Relaxed structures: YAuGe

In YAuGe, every Ge atom was replaced by Ga or Sn. Each began in the structure of YAuGe, and the atoms and the lattice relaxed within its symmetry.

YAuGa (P63/mmc), unstable to distortion according to a learned potential, relaxed in PBE (VASP):
{"group": "P6_3/mmc", "cell": {"a": 4.532, "c": 7.123}, "sites": [["Au", "2c", "1/3", "2/3", 0.25], ["Ga", "2d", "1/3", "2/3", 0.75], ["Y", "2a", 0, 0, 0]]}

YAuSn (P63mc), relaxed in PBEsol (our DFT code):
{"group": "P6_3mc", "cell": {"a": 4.641, "c": 7.334}, "sites": [["Au", "2b", "1/3", "2/3", 0.2281], ["Sn", "2b", "1/3", "2/3", 0.8279], ["Y", "2a", 0, 0, 0.053]]}

YAuSn (P63mc), held on the lattice of YAuGe, relaxed in PBEsol (our DFT code):
{"group": "P6_3mc", "cell": {"a": 4.413, "c": 7.216}, "sites": [["Au", "2b", "1/3", "2/3", 0.2328], ["Sn", "2b", "1/3", "2/3", 0.8287], ["Y", "2a", 0, 0, 0.0476]]}

YAuSn (P63mc), held on the lattice of YAuGe, relaxed in PBE (VASP):
{"group": "P6_3mc", "cell": {"a": 4.471, "c": 7.354}, "sites": [["Au", "2b", "1/3", "2/3", 0.2318], ["Sn", "2b", "1/3", "2/3", 0.8291], ["Y", "2a", 0, 0, 0.0482]]}

YAuSn (P63mc), held on the lattice of YAuGe, relaxed in r2SCAN (our DFT code):
{"group": "P6_3mc", "cell": {"a": 4.425, "c": 7.401}, "sites": [["Au", "2b", "1/3", "2/3", 0.2309], ["Sn", "2b", "1/3", "2/3", 0.8299], ["Y", "2a", 0, 0, 0.0483]]}
